Relaxed structures: WSe2

The amount of Sc in a sheet of WSe2 was varied, by putting it in place of one W atom in cells of 36, 21 and 12 atoms. In each cell the atoms and the in-plane lattice relaxed.

Sc substituting for W in a sheet of WSe2, 8.33% Sc, relaxed in r2SCAN (our DFT code):
36
Lattice="-10.0765 5.8177 0 0 -11.6353 0 0 0 16.3892" pbc="T T F"
Se -5.095 -8.69 6.536
Se -3.418 -5.787 6.536
Se -1.676 -2.976 6.536
Se -4.982 -2.873 6.536
Se -6.658 0.031 6.536
Se -8.4 2.842 6.536
Se -1.8 -8.657 6.551
Se 0 -5.868 6.559
Se -6.761 -5.793 6.559
Se -8.277 -2.839 6.551
Se 0 -0.139 6.551
Se -3.316 0.025 6.559
Sc 0 -9.696 8.195
W -5.083 -6.761 8.195
W -1.764 -6.738 8.195
W -3.359 -3.878 8.195
W 0 -3.93 8.195
W -6.632 -3.83 8.195
W -1.68 -1.068 8.195
W -8.312 -0.92 8.195
W -4.993 -0.944 8.195
W -6.718 1.939 8.195
W -3.444 1.988 8.195
W -8.397 4.75 8.195
Se -1.8 -8.657 9.839
Se 0 -5.868 9.831
Se -6.761 -5.793 9.831
Se -8.277 -2.839 9.839
Se 0 -0.139 9.839
Se -3.316 0.025 9.831
Se -5.095 -8.69 9.854
Se -3.418 -5.787 9.854
Se -1.676 -2.976 9.854
Se -4.982 -2.873 9.854
Se -6.658 0.031 9.854
Se -8.4 2.842 9.854

Sc substituting for W in a sheet of WSe2, 8.33% Sc, relaxed in PBEsol (our DFT code):
36
Lattice="-9.939 5.7383 0 0 -11.4765 0 0 0 16.3892" pbc="T T F"
Se -5.022 -8.575 6.525
Se -1.767 -8.544 6.542
Se 0 -5.784 6.545
Se -6.665 -5.715 6.545
Se -3.367 -5.71 6.525
Se -1.654 -2.931 6.525
Se -8.172 -2.805 6.542
Se -4.917 -2.836 6.525
Se 0 -0.127 6.542
Se -6.572 0.029 6.525
Se -3.274 0.023 6.545
Se -8.285 2.808 6.525
Sc 0 -9.564 8.195
W -5.011 -6.671 8.195
W -1.731 -6.646 8.195
W 0 -3.874 8.195
W -6.546 -3.785 8.195
W -3.313 -3.826 8.195
W -1.661 -1.046 8.195
W -8.208 -0.908 8.195
W -4.928 -0.932 8.195
W -6.626 1.913 8.195
W -3.392 1.953 8.195
W -8.278 4.693 8.195
Se -1.767 -8.544 9.848
Se 0 -5.784 9.845
Se -6.665 -5.715 9.845
Se -8.172 -2.805 9.848
Se 0 -0.127 9.848
Se -3.274 0.023 9.845
Se -5.022 -8.575 9.865
Se -3.367 -5.71 9.865
Se -1.654 -2.931 9.865
Se -4.917 -2.836 9.865
Se -6.572 0.029 9.865
Se -8.285 2.808 9.865

Sc substituting for W in a sheet of WSe2, 14.3% Sc, spin-polarized, relaxed in r2SCAN (our DFT code):
21
Lattice="6.7713 5.8641 0 -8.4641 2.9321 0 0 0 16.3892" pbc="T T F"
Se -3.386 5.864 6.49
Se -5.172 2.961 6.558
Se -1.819 2.998 6.559
Se 1.813 3.009 6.559
Se 0.022 5.769 6.558
Se 3.457 5.93 6.558
Se -1.686 8.654 6.559
W -3.494 2.019 8.195
Sc 0 1.955 8.195
W 5.074 4.792 8.195
W -4.995 4.931 8.195
W -1.773 4.938 8.195
W 1.802 4.949 8.195
W -0.001 7.693 8.195
Se -5.172 2.961 9.832
Se -1.819 2.998 9.831
Se 1.813 3.009 9.831
Se 0.022 5.769 9.832
Se 3.457 5.93 9.832
Se -1.686 8.654 9.831
Se -3.386 5.864 9.9

Sc substituting for W in a sheet of WSe2, 14.3% Sc, spin-polarized, relaxed in PBEsol (our DFT code):
21
Lattice="6.676 5.7816 0 -8.345 2.8908 0 0 0 16.3892" pbc="T T F"
Se -5.095 2.919 6.546
Se -1.785 2.953 6.55
Se 1.781 2.961 6.55
Se 0.019 5.691 6.546
Se -3.338 5.782 6.477
Se 3.407 5.844 6.546
Se -1.664 8.541 6.55
Sc 0 1.927 8.195
W -3.443 1.986 8.195
W 4.998 4.727 8.195
W -4.924 4.855 8.195
W -1.743 4.871 8.195
W 1.772 4.88 8.195
W 0.002 7.589 8.195
Se -5.095 2.919 9.844
Se -1.785 2.953 9.84
Se 1.781 2.961 9.84
Se 0.019 5.691 9.844
Se 3.407 5.844 9.844
Se -1.664 8.541 9.84
Se -3.338 5.782 9.913

Sc substituting for W in a sheet of WSe2, 25% Sc, relaxed in r2SCAN (our DFT code):
12
Lattice="3.4261 5.9342 0 -6.8522 0 0 0 0 16.3892" pbc="T T F"
Se -5.089 2.996 6.522
Se -1.763 2.996 6.522
Se -3.426 5.876 6.522
Se -3.426 0 6.634
Sc 0 1.978 8.195
W -3.426 2.07 8.195
W -1.793 4.899 8.195
W 1.793 4.899 8.195
Se -3.426 0 9.756
Se -5.089 2.996 9.868
Se -1.763 2.996 9.868
Se -3.426 5.876 9.868

Sc substituting for W in a sheet of WSe2, 25% Sc, relaxed in PBEsol (our DFT code):
12
Lattice="3.3739 5.8437 0 -6.7477 0 0 0 0 16.3892" pbc="T T F"
Se -5.02 2.946 6.51
Se -1.728 2.946 6.51
Se -3.374 5.796 6.51
Se -3.374 0 6.624
Sc 0 1.948 8.195
W -3.374 2.031 8.195
W -1.759 4.828 8.195
W 1.759 4.828 8.195
Se -3.374 0 9.766
Se -5.02 2.946 9.88
Se -1.728 2.946 9.88
Se -3.374 5.796 9.88

Sc substituting for W in a sheet of WSe2, 25% Sc, relaxed in LDA (VASP):
12
Lattice="3.3503 5.8029 0 -6.7006 0 0 0 0 16.3892" pbc="T T F"
Se -4.991 2.921 6.51
Se -1.71 2.921 6.51
Se -3.35 5.763 6.51
Se -3.35 0 6.632
Sc 0 1.934 8.195
W -3.35 2.028 8.195
W -1.756 4.789 8.195
W 1.756 4.789 8.195
Se -3.35 0 9.758
Se -4.991 2.921 9.88
Se -1.71 2.921 9.88
Se -3.35 5.763 9.88
